Computed properties of AgHg2GaO4 (I-42m)

AgHg2GaO4 was built from AgZn2GaO4 (I-42m) by replacing Zn by Hg.

Our DFT code relaxed the cell in r2SCAN, with our DFT code's soft PAW datasets, plane waves to 500 eV, Gaussian smearing of 0.1 eV. A copy was also relaxed with PBEsol (our DFT code), the machine-learned potential SevenNet-0 and MS1 (VASP).

Computing times, on virtual CPUs of a shared AMD EPYC server
Method | k-points | One run
r2SCAN (our DFT code) | 10×10×10 | 2.2 min on 1 CPU
PBEsol (our DFT code) | 10×10×10 | 78 s on 1 CPU
LAK (VASP) | 10×10×10 | not given
MS1 (VASP) | 10×10×10 | not given
HISS (our DFT code) | 10×10×10 | 69 s on 16 CPUs
HSE06 (VASP) | 5×5×5 | not given
SevenNet-0 | n/a | under 1 s on 1 CPU
One run is the wall time to compute the 8-atom cell from scratch, at fixed geometry with those k-points, plus any analysis of its bands, orbitals and charges, which differs between methods.

MS1 is a meta-GGA “made simple”, with one fitted parameter. The density of states is a broadened average over interpolated bands, and can be 20% or more from the value at the Fermi level itself.

Property | r2SCAN | PBEsol | SevenNet-0 | MS1
Formation energy (eV/atom) | −0.767 | −0.682 | −0.705 | n/a
Volume per atom (Å³) | 15.48 | 15.34 | 16.26 | 15.87
Bulk modulus (GPa) | n/a | n/a | 92 | n/a
Density of states at E_F (states/eV per atom) | 0.29 | 0.31 | n/a | 0.31
Highest phonon at Γ (cm⁻¹) | 628 | 602 | 562 | n/a

It has no band gap in r2SCAN, and the states at the Fermi level are mainly O p and Ag d.

At 0 K, r2SCAN finds a vibration that is very soft or unstable.

The crystal is tetragonal (I-42m). Its primitive cell in JSON:
{"lattice_angstrom": [[-2.6277, 2.6277, 4.485], [2.6277, -2.6277, 4.485], [2.6277, 2.6277, -4.485]], "species": ["O", "O", "O", "O", "Hg", "Hg", "Ga", "Ag"], "fractional": [[0.1791, 0.5977, 0.0], [0.4023, 0.4023, 0.5814], [0.5977, 0.1791, 0.0], [0.8209, 0.8209, 0.4186], [0.25, 0.75, 0.5], [0.75, 0.25, 0.5], [0.5, 0.5, 0.0], [0.0, 0.0, 0.0]]}